Orthorhombic HfTiNi2W2 from first principles

HfTiNi2W2 was modelled from HfTiNi4 (F-43m) by replacing 50% of the Ni by W in an ordered pattern.

How was it computed?
We optimised the atoms and lattice with plane-wave r2SCAN in our DFT code, keeping the symmetry. For comparison we relaxed it with the hybrid HSE06 (our DFT code), PBEsol (our DFT code) and the machine-learned potential PET-OMat-S.

Computing times, on virtual CPUs of a shared AMD EPYC server
Method | k-points | One run
r2SCAN (our DFT code) | 9×9×9 | 2.1 min on 1 CPU
r2SCAN (VASP) | 9×9×9 | not given
PBEsol (our DFT code) | 9×9×9 | 76 s on 1 CPU
SCAN (VASP) | 9×9×9 | not given
MS1 (VASP) | 9×9×9 | not given
HSE06 (our DFT code) | 7×7×7 | 2.2 min on 4 CPUs
HSE12s (our DFT code) | 7×7×7 | 1.9 min on 4 CPUs
PET-OMat-S | n/a | under 1 s on 1 CPU
One run is the wall time to compute the 6-atom cell from scratch, at fixed geometry with those k-points, plus any analysis of its bands, orbitals and charges, which differs between methods.

The properties listed below are for a state with no moment on Ni. HSE06 tends to make a metal's bands too wide and its moments too large, so a GGA is often nearer to measurement. The density of states is a broadened average over interpolated bands, and can be 20% or more from the value at the Fermi level itself.

What does the calculation predict?
Property | r2SCAN | HSE06 | PBEsol | PET-OMat-S
Formation energy (eV/atom) | −0.061 | 0.032 | −0.102 | −0.096
Volume per atom (Å³) | 15.35 | 15.36 | 15.10 | 15.61
Bulk modulus (GPa) | n/a | 202 | 206 | 184
Density of states within 0.4 eV of E_F (states/eV per atom) | 1.13 | 0.70 | 1.19 | n/a
Shear modulus (GPa) | n/a | 74 | 71 | 65
Debye temperature from elasticity (K) | n/a | 324 | 316 | 304

It has no band gap in r2SCAN, and the states at the Fermi level are mainly Ni d, W d and Ti d. It has none in HSE06 or HSE12s either.

What is known of its stability?
At 0 K, r2SCAN finds no imaginary vibration at the zone centre.

Where are the atoms?
The crystal is orthorhombic (Imm2). Its primitive cell in extended XYZ format, in Å:
6
Lattice="0 3.5343 3.5343 3.6912 0.0026 3.5317 3.6912 3.5317 0.0026" pbc="T T T"
Ti 5.461 5.301 5.301
Ni 4.65 2.674 4.395
Ni 4.65 4.395 2.674
W 2.768 2.657 2.657
W 2.768 4.412 4.412
Hf 0.005 3.534 3.534